Computed properties of MgScAu6 (P-6m2)

MgScAu6 was derived from ScAu3 (P63/mmc) by making a 1 + 1 superlattice of Sc and Mg (0001) planes.

Method
The geometry is from r2SCAN (VASP, 450 eV cutoff) under symmetry constraints. Values from PBE (Quantum ESPRESSO) and the machine-learned potential MACE-MPA-0 follow a separate relaxation.

Computing times, on virtual CPUs of a shared server
Method | k-points | One run
r2SCAN (VASP) | 8×8×8 | not given
r2SCAN (GPAW) | 8×8×8 | 2.3 min on 8 CPUs
PBE (Quantum ESPRESSO) | 8×8×8 | not given
MACE-MPA-0 | n/a | under 1 s on 1 CPU
One run is the wall time to compute the 8-atom cell from scratch, at fixed geometry with those k-points, plus any analysis of its bands, orbitals and charges, which differs between methods.

The density of states is a broadened average over interpolated bands, and can be 20% or more from the value at the Fermi level itself.

Properties
Property | r2SCAN | PBE | MACE-MPA-0
Formation energy (eV/atom) | −0.514 | −0.495 | −0.491
Volume per atom (Å³) | 17.70 | 18.08 | 18.19
Bulk modulus (GPa) | n/a | n/a | 111
Density of states within 0.4 eV of E_F (states/eV per atom) | 0.38 | 0.41 | n/a

It has no band gap in r2SCAN, and the states at the Fermi level are mainly Au d, Au p and Sc d.

Stability
At 0 K, MACE-MPA-0 finds no imaginary vibration in a supercell of 64 atoms.

Structure
The crystal is hexagonal (P-6m2). Its primitive cell in extended XYZ format, in Å:
8
Lattice="0 0 4.8147 5.8277 0 0 -2.9138 5.0469 0" pbc="T T T"
Mg 0 3.365 3.611
Sc 2.914 1.682 1.204
Au -1.445 4.199 1.204
Au 0 1.696 1.204
Au 1.445 4.199 1.204
Au 4.365 0.845 3.611
Au 2.914 3.357 3.611
Au 1.463 0.845 3.611